Tetragonal InAl4PSb4 from first principles

The starting structure is that of AlSb (F-43m), with 1/5 of the Al replaced by In and 1/5 of the Sb replaced by P in one ordered arrangement.

We optimised the atoms and lattice with plane-wave r2SCAN in VASP, keeping the symmetry. We then ran the hybrid HSE06 (VASP) on the result. For comparison we relaxed it with PBEsol (VASP).

Computing times, on virtual CPUs of a shared AMD EPYC server
Method | k-points | One run
r2SCAN (VASP) | 5×5×5 | not given
r2SCAN (GPAW) | 5×5×5 | 11 min on 2 CPUs
PBEsol (VASP) | 5×5×5 | not given
MGGAC (VASP) | 5×5×5 | not given
HSE06 (VASP) | 3×3×3 | not given
HSEsol (VASP) | 3×3×3 | not given
One run is the wall time to compute the 10-atom cell from scratch, at fixed geometry with those k-points, plus any analysis of its bands, orbitals and charges, which differs between methods.

Spin-orbit coupling is left out of the properties listed below, though the crystal holds Sb. The formation energy's elemental references include orthorhombic P. The hardness isn't simulated, but is estimated as 0.151 times the shear modulus, by Teter's empirical rule. In tests on known covalent crystals, that was typically within 20% of the measured hardness, and at times 50% off. It leaves out the hardening of real samples by alloying, dopants and other defects.

The crystal is tetragonal (I-4). Its primitive cell in extended XYZ format, in Å:
10
Lattice="-4.817 4.817 3.0522 4.817 -4.817 3.0522 4.817 4.817 -3.0522" pbc="T T T"
Al 0.886 3.052 3.195
Al 3.052 -0.886 2.91
Al 1.765 5.703 -0.142
Al 3.931 1.765 0.142
P 4.817 0 1.526
In 0 0 0
Sb -1.027 2.058 1.609
Sb 5.844 2.759 -1.443
Sb 2.759 3.79 1.443
Sb 2.058 1.027 4.495

Property | r2SCAN | HSE06 | PBEsol
Band gap (eV) | 1.49 | 1.78 | 1.14
Formation energy (eV/atom) | −0.320 | n/a | −0.171
Volume per atom (Å³) | 28.33 | n/a | 28.09
Bulk modulus (GPa) | n/a | n/a | 57
Vickers hardness estimate (GPa) | n/a | n/a | 4.5

In r2SCAN the gap is indirect; the valence edge is mainly Sb p.

At 0 K, PBEsol finds no imaginary vibration at the zone centre.